Crystal record: Y2PtTe (R-3m)

The starting structure is a calculated one from the Alexandria database (agm003184252).

r2SCAN: meta-GGA DFT (our DFT code), gave the structure
HSE06: hybrid DFT (our DFT code), relaxed for itself

Computing times, on virtual CPUs of a shared AMD EPYC server
Method | k-points | One run
r2SCAN (our DFT code) | 11×11×11 | 51 s on 1 CPU
r2SCAN+SOC (our DFT code) | 11×11×11 | 70 s on 2 CPUs
HSE06 (our DFT code) | 9×9×9 | 32 s on 8 CPUs
One run is the wall time to compute the 4-atom cell from scratch, at fixed geometry with those k-points, plus any analysis of its bands, orbitals and charges, which differs between methods.

The plasma energy is the unscreened one, from the bands' slopes on the Fermi surface, which was sampled on a fine grid of its own, and not on the k-mesh. It is not the plasmon's energy, which is shifted by transitions between bands. Among metals that have been measured, Drude fits to optical data mostly come within 10% of such values for simple and noble metals. They are up to about 40% lower for transition metals and their compounds, and lower still for strongly correlated ones. The mean over directions is a root mean square. Spin-orbit coupling can matter with Pt: in tests on metals with 5d elements, it lowered the plasma energy by 5% typically and 17% at most. The resistivity is only the part that phonons cause in a perfect, ordered crystal, by the Boltzmann equation with harmonic phonons and no thermal expansion. In tests, half of 74 compounds measured 1.1 to 2 times r2SCAN's value, or 1.2 to 2.1 times PBEsol's, in part from their defects. A quarter measured more, carbides often several times as much, and a few about a third less than was computed. Spin-orbit coupling is left out, and can matter with Pt: in tests with Ta, W, Re, Ir and Pt, leaving it out put the resistivity 4 to 36% low. The mean over directions is the inverse of the mean conductivity, and is near a polycrystal's value. HSE06 tends to make a metal's bands too wide and its moments too large, so a GGA is often nearer to measurement.

data_Y2PtTe
_symmetry_space_group_name_H-M 'R-3m'
_symmetry_Int_Tables_number 166
_cell_length_a 4.152
_cell_length_b 4.152
_cell_length_c 21.791
_cell_angle_alpha 90
_cell_angle_beta 90
_cell_angle_gamma 120
loop_
_atom_site_label
_atom_site_fract_x
_atom_site_fract_y
_atom_site_fract_z
Y1 0 0 0.2628
Te1 0 0 0.5
Pt1 0 0 0

At 0 K, r2SCAN finds no imaginary vibration in a supercell of 256 atoms.

Property | r2SCAN | HSE06
Formation energy (eV/atom) | −1.451 | −1.446
Volume per atom (Å³) | 27.11 | 27.05
Resistivity from phonons at 300 K (mean over directions), in μΩ cm | 70.5 | n/a
Drude plasma energy (mean over directions), in eV | 2.95 | n/a

It has no band gap in r2SCAN. It has none in HSE06 either. GAM in the program VASP disagrees on the formation energy, giving −0.762 eV/atom.